Crystal record: InGa2Sb3 (Pmm2)

This crystal was built from InGa2As3 (Pmm2; itself made from GaAs by substitution) by replacing As by Sb.

r2SCAN: meta-GGA DFT (our DFT code), gave the structure
HSE06: hybrid DFT (our DFT code), at the r2SCAN geometry

Computing times, on virtual CPUs of a shared AMD EPYC server
Method | k-points | One run
r2SCAN (our DFT code) | 6×2×5 | 2.5 min on 1 CPU
revTPSS (VASP) | 6×2×5 | not given
HSE06 (our DFT code) | 4×1×3 | 46 s on 2 CPUs
HISS (our DFT code) | 4×1×3 | 54 s on 2 CPUs
One run is the wall time to compute the 12-atom cell from scratch, at fixed geometry with those k-points, plus any analysis of its bands, orbitals and charges, which differs between methods.

Spin-orbit coupling is left out of the properties listed below, though the crystal holds Sb. For the thermal conductivity, force constants were fitted to randomly displaced supercells, with k-meshes of their own, for the phonons' Boltzmann equation with three-phonon, four-phonon and isotope scattering. The crystal is perfect, ordered and at its 0 K volume, and conduction and scattering by electrons are left out. With r2SCAN or PBEsol, half of about 90 measured crystals came within a fifth and nine in ten within a factor of 2, not counting the softest and most anharmonic, for which no value is given. Where a gap was too narrow for Born charges, long-range dipole forces are left out, which in tests changed a value by up to about 10%. A random alloy can conduct several times less than an ordered one, and tens of times less if its masses differ widely. A learned potential lacks long-range dipole forces, and is typically 10 to 25% from DFT.

Band gap (eV): r2SCAN gives 0.11, HSE06 gives 0.45
Formation energy (eV/atom): r2SCAN gives −0.219
Volume per atom (Å³): r2SCAN gives 30.87
Mean lattice thermal conductivity at 300 K (W/(m K)): r2SCAN gives 13.8

The r2SCAN gap is so narrow that the bands may be crossed or inverted. The hybrid HISS in our DFT code disagrees on the band gap, giving 0.73 eV. PBEsol in our DFT code disagrees on the formation energy, giving −0.090 eV/atom.

At 0 K, r2SCAN finds no imaginary vibration at the zone centre.

The crystal is orthorhombic (Pmm2). Its primitive cell in extended XYZ format, in Å:
12
Lattice="4.434 0 0 0 13.3249 0 0 0 6.27" pbc="T T T"
Ga 2.217 8.801 3.144
Ga 0 6.662 0.019
Ga 2.217 4.524 3.144
Ga 2.217 0 3.12
Sb 2.217 11.073 4.557
Sb 0 8.761 1.637
Sb 2.217 6.662 4.768
Sb 0 4.564 1.637
Sb 2.217 2.252 4.557
Sb 0 0 1.641
In 0 11.048 6.266
In 0 2.277 6.266